Relaxed structures: GaN

Films of GaN with (001) faces were cut to different thicknesses. Each has the bulk's composition, and bare surfaces. The in-plane lattice was held at the bulk's, and all atoms relaxed.

The (001) surface of GaN (Fm-3m), 6.4 Å film, relaxed in PBE (VASP):
6
Lattice="3.0217 0 0 0 3.0217 0 0 0 17.2701" pbc="T T F"
N 0 0 6.497
Ga 1.511 1.511 6.546
Ga 0 0 8.635
N 1.511 1.511 8.635
Ga 1.511 1.511 10.724
N 0 0 10.773

The (001) surface of GaN (Fm-3m), 8.5 Å film, relaxed in PBE (VASP):
8
Lattice="3.0217 0 0 0 3.0217 0 0 0 19.4052" pbc="T T F"
N 0 0 6.492
Ga 1.511 1.511 6.549
Ga 0 0 8.62
N 1.511 1.511 8.639
N 0 0 10.766
Ga 1.511 1.511 10.785
Ga 0 0 12.856
N 1.511 1.511 12.913

The (001) surface of GaN (Fm-3m), 10.7 Å film, relaxed in PBE (VASP):
10
Lattice="3.0217 0 0 0 3.0217 0 0 0 21.5402" pbc="T T F"
N 0 0 6.49
Ga 1.511 1.511 6.544
Ga 0 0 8.62
N 1.511 1.511 8.636
N 0 0 10.77
Ga 1.511 1.511 10.77
Ga 0 0 12.92
N 1.511 1.511 12.904
N 0 0 15.05
Ga 1.511 1.511 14.997

The (001) surface of GaN (Fm-3m), 12.8 Å film, relaxed in PBE (VASP):
12
Lattice="3.0217 0 0 0 3.0217 0 0 0 23.6753" pbc="T T F"
N 0 0 6.491
Ga 1.511 1.511 6.547
Ga 0 0 8.62
N 1.511 1.511 8.636
N 0 0 10.767
Ga 1.511 1.511 10.771
Ga 0 0 12.904
N 1.511 1.511 12.908
N 0 0 15.039
Ga 1.511 1.511 15.055
Ga 0 0 17.128
N 1.511 1.511 17.184
